Relaxed structures: Al2SSe2

In Al2SSe2, one S atom in 6 was replaced by Cl or Sb. All runs used one cell of 30 atoms, in which the atoms and the lattice relaxed.

Cl substituting for S in Al2SSe2 (I41md), 1 in 6, spin-polarized, relaxed in r2SCAN:
30
Lattice="0 6.9776 0 7.1356 0 0 -3.5678 -3.4888 -16.6728" pbc="T T T"
S 0 0 -15.039
Se 3.568 -1.762 -14.279
Se 3.568 1.762 -14.279
Al -1.9 0 -13.889
Al 1.9 0 -13.889
S 0 3.489 -12.271
Se -1.799 0 -11.477
Se 1.799 0 -11.477
Al 0 -1.622 -11.088
Al 0 1.622 -11.088
Cl 3.568 3.489 -9.448
Se 0 -1.643 -8.671
Se 0 1.643 -8.671
Al -1.519 3.489 -8.367
Al 1.519 3.489 -8.367
S 3.568 0 -6.795
Se 1.775 3.489 -5.97
Se 5.36 3.489 -5.97
Al 3.568 1.859 -5.597
Al 3.568 5.118 -5.597
S 0 0 -3.958
Se 3.568 1.762 -3.19
Se 3.568 5.215 -3.19
Al 1.898 0 -2.804
Al 5.237 0 -2.804
S 0 3.489 -1.21
Se 1.793 0 -0.394
Se 5.342 0 -0.394
Al 0 1.628 -0.017
Al 0 5.35 -0.017

Cl substituting for S in Al2SSe2 (I41md), 1 in 6, spin-polarized, relaxed in PBEsol:
30
Lattice="0 6.9361 0 7.0806 0 0 -3.5403 -3.468 -16.565" pbc="T T T"
S 0 0 -14.979
Se 3.54 -1.776 -14.168
Se 3.54 1.776 -14.168
Al -1.884 0 -13.8
Al 1.884 0 -13.8
S 0 3.468 -12.226
Se -1.812 0 -11.384
Se 1.812 0 -11.384
Al 0 -1.614 -11.017
Al 0 1.614 -11.017
Cl 3.54 3.468 -9.426
Se 0 -1.604 -8.598
Se 0 1.604 -8.598
Al -1.51 3.468 -8.314
Al 1.51 3.468 -8.314
S 3.54 0 -6.786
Se 1.735 3.468 -5.913
Se 5.345 3.468 -5.913
Al 3.54 1.845 -5.56
Al 3.54 5.092 -5.56
S 0 0 -3.97
Se 3.54 1.777 -3.15
Se 3.54 5.16 -3.15
Al 1.881 0 -2.786
Al 5.199 0 -2.786
S 0 3.468 -1.238
Se 1.805 0 -0.372
Se 5.275 0 -0.372
Al 0 1.621 -0.017
Al 0 5.315 -0.017

Cl substituting for S in Al2SSe2 (I41md), 1 in 6, spin-polarized, relaxed in r2SCAN+rVV10:
30
Lattice="0 6.946 0 7.0931 0 0 -3.5465 -3.473 -16.474" pbc="T T T"
S 0 0 -14.892
Se 3.547 -1.765 -14.088
Se 3.547 1.765 -14.088
Al -1.888 0 -13.723
Al 1.888 0 -13.723
S 0 3.473 -12.16
Se -1.801 0 -11.318
Se 1.801 0 -11.318
Al 0 -1.618 -10.956
Al 0 1.618 -10.956
Cl 3.547 3.473 -9.383
Se 0 -1.629 -8.546
Se 0 1.629 -8.546
Al -1.515 3.473 -8.271
Al 1.515 3.473 -8.271
S 3.547 0 -6.75
Se 1.753 3.473 -5.881
Se 5.341 3.473 -5.881
Al 3.547 1.849 -5.534
Al 3.547 5.097 -5.534
S 0 0 -3.946
Se 3.547 1.765 -3.134
Se 3.547 5.181 -3.134
Al 1.886 0 -2.773
Al 5.207 0 -2.773
S 0 3.473 -1.227
Se 1.795 0 -0.369
Se 5.298 0 -0.369
Al 0 1.622 -0.018
Al 0 5.324 -0.018

Sb substituting for S in Al2SSe2 (I41md), 1 in 6, spin-polarized, relaxed in r2SCAN:
30
Lattice="0 6.9833 0 7.0863 0 0 -3.5431 -3.4916 -16.7311" pbc="T T T"
Al 3.543 -1.862 -16.721
Al 3.543 1.862 -16.721
S 0 0 -15.084
Se 3.543 -1.768 -14.309
Se 3.543 1.768 -14.309
Al -1.887 0 -13.921
Al 1.887 0 -13.921
S 0 3.492 -12.309
Se -1.784 0 -11.51
Se 1.784 0 -11.51
Al 0 -1.636 -11.104
Al 0 1.636 -11.104
Sb 3.543 3.492 -10.142
Se 0 -1.679 -8.693
Se 0 1.679 -8.693
Al -1.597 3.492 -8.378
Al 1.597 3.492 -8.378
S 3.543 0 -6.775
Se 1.754 3.492 -5.957
Se 5.332 3.492 -5.957
Al 3.543 1.865 -5.584
Al 3.543 5.118 -5.584
S 0 0 -3.945
Se 3.543 1.766 -3.173
Se 3.543 5.217 -3.173
Al 1.887 0 -2.782
Al 5.199 0 -2.782
S 0 3.492 -1.18
Se 1.788 0 -0.37
Se 5.298 0 -0.37

Sb substituting for S in Al2SSe2 (I41md), 1 in 6, spin-polarized, relaxed in PBEsol:
30
Lattice="0 6.9342 0 7.025 0 0 -3.5125 -3.4671 -16.5942" pbc="T T T"
Al 3.513 -1.847 -16.578
Al 3.513 1.847 -16.578
S 0 0 -14.989
Se 3.513 -1.782 -14.162
Se 3.513 1.782 -14.162
Al -1.869 0 -13.796
Al 1.869 0 -13.796
S 0 3.467 -12.24
Se -1.798 0 -11.382
Se 1.798 0 -11.382
Al 0 -1.629 -11
Al 0 1.629 -11
Sb 3.512 3.467 -10.143
Se 0 -1.644 -8.593
Se 0 1.644 -8.593
Al -1.603 3.467 -8.331
Al 1.603 3.467 -8.331
S 3.513 0 -6.768
Se 1.714 3.467 -5.904
Se 5.311 3.467 -5.904
Al 3.512 1.85 -5.547
Al 3.512 5.084 -5.547
S 0 0 -3.954
Se 3.513 1.78 -3.132
Se 3.513 5.154 -3.132
Al 1.869 0 -2.76
Al 5.156 0 -2.76
S 0 3.467 -1.202
Se 1.8 0 -0.345
Se 5.225 0 -0.345

Sb substituting for S in Al2SSe2 (I41md), 1 in 6, spin-polarized, relaxed in r2SCAN+rVV10:
30
Lattice="0 6.9473 0 7.0467 0 0 -3.5233 -3.4736 -16.542" pbc="T T T"
Al 3.523 -1.851 -16.535
Al 3.523 1.851 -16.535
S 0 0 -14.946
Se 3.523 -1.77 -14.129
Se 3.523 1.77 -14.129
Al -1.875 0 -13.765
Al 1.875 0 -13.765
S 0 3.474 -12.206
Se -1.786 0 -11.36
Se 1.786 0 -11.36
Al 0 -1.63 -10.98
Al 0 1.63 -10.98
Sb 3.523 3.474 -10.067
Se 0 -1.661 -8.575
Se 0 1.661 -8.575
Al -1.593 3.474 -8.285
Al 1.593 3.474 -8.285
S 3.523 0 -6.732
Se 1.732 3.474 -5.87
Se 5.315 3.474 -5.87
Al 3.523 1.855 -5.523
Al 3.523 5.093 -5.523
S 0 0 -3.934
Se 3.523 1.769 -3.118
Se 3.523 5.179 -3.118
Al 1.875 0 -2.753
Al 5.171 0 -2.753
S 0 3.474 -1.201
Se 1.79 0 -0.347
Se 5.256 0 -0.347
